Relaxed structures: ZnTe

In ZnTe, every Zn atom was replaced by Cd or Hg. Each began in the structure of ZnTe, and the atoms and the lattice relaxed within its symmetry.

ZnTe (P6422), relaxed in PBEsol (VASP):
{"group": "P6_422", "cell": {"a": 4.266, "c": 9.575}, "sites": [["Te", "3d", 0, 0.5, "5/6"], ["Zn", "3c", 0, 0.5, "1/3"]]}

ZnTe (P6422), relaxed in PBEsol+D3(BJ) (GPAW):
{"group": "P6_422", "cell": {"a": 4.192, "c": 9.442}, "sites": [["Te", "3d", 0, 0.5, "5/6"], ["Zn", "3c", 0, 0.5, "1/3"]]}

ZnTe (P6422), relaxed in vdW-DF2 (VASP):
{"group": "P6_422", "cell": {"a": 4.506, "c": 10.159}, "sites": [["Te", "3d", 0, 0.5, "5/6"], ["Zn", "3c", 0, 0.5, "1/3"]]}

ZnTe (P6422), relaxed in r2SCAN (GPAW):
{"group": "P6_422", "cell": {"a": 4.289, "c": 9.688}, "sites": [["Te", "3d", 0, 0.5, "5/6"], ["Zn", "3c", 0, 0.5, "1/3"]]}

ZnTe (P6422), relaxed in PBE0 (VASP):
{"group": "P6_422", "cell": {"a": 4.298, "c": 9.739}, "sites": [["Te", "3d", 0, 0.5, "5/6"], ["Zn", "3c", 0, 0.5, "1/3"]]}

CdTe (P6422), relaxed in PBEsol (VASP):
{"group": "P6_422", "cell": {"a": 4.527, "c": 10.273}, "sites": [["Cd", "3c", 0, 0.5, "1/3"], ["Te", "3d", 0, 0.5, "5/6"]]}

CdTe (P6422), relaxed in vdW-DF2 (VASP):
{"group": "P6_422", "cell": {"a": 4.761, "c": 10.887}, "sites": [["Cd", "3c", 0, 0.5, "1/3"], ["Te", "3d", 0, 0.5, "5/6"]]}

CdTe (P6422), relaxed in r2SCAN (GPAW):
{"group": "P6_422", "cell": {"a": 4.551, "c": 10.435}, "sites": [["Cd", "3c", 0, 0.5, "1/3"], ["Te", "3d", 0, 0.5, "5/6"]]}

CdTe (P6422), relaxed in PBE0 (VASP):
{"group": "P6_422", "cell": {"a": 4.552, "c": 10.435}, "sites": [["Cd", "3c", 0, 0.5, "1/3"], ["Te", "3d", 0, 0.5, "5/6"]]}

CdTe (P6422), relaxed in HSE06 (VASP):
{"group": "P6_422", "cell": {"a": 4.567, "c": 10.421}, "sites": [["Cd", "3c", 0, 0.5, "1/3"], ["Te", "3d", 0, 0.5, "5/6"]]}

HgTe (P6422), unstable to distortion according to a learned potential, relaxed in PBEsol (VASP):
{"group": "P6_422", "cell": {"a": 4.572, "c": 10.197}, "sites": [["Hg", "3c", 0, 0.5, "1/3"], ["Te", "3d", 0, 0.5, "5/6"]]}

HgTe (P6422), unstable to distortion according to a learned potential, relaxed in PBEsol+D3(BJ) (GPAW):
{"group": "P6_422", "cell": {"a": 4.487, "c": 10.109}, "sites": [["Hg", "3c", 0, 0.5, "1/3"], ["Te", "3d", 0, 0.5, "5/6"]]}

HgTe (P6422), unstable to distortion according to a learned potential, relaxed in vdW-DF2 (VASP):
{"group": "P6_422", "cell": {"a": 4.841, "c": 10.975}, "sites": [["Hg", "3c", 0, 0.5, "1/3"], ["Te", "3d", 0, 0.5, "5/6"]]}

HgTe (P6422), unstable to distortion according to a learned potential, relaxed in HSE06 (VASP):
{"group": "P6_422", "cell": {"a": 4.606, "c": 10.31}, "sites": [["Hg", "3c", 0, 0.5, "1/3"], ["Te", "3d", 0, 0.5, "5/6"]]}
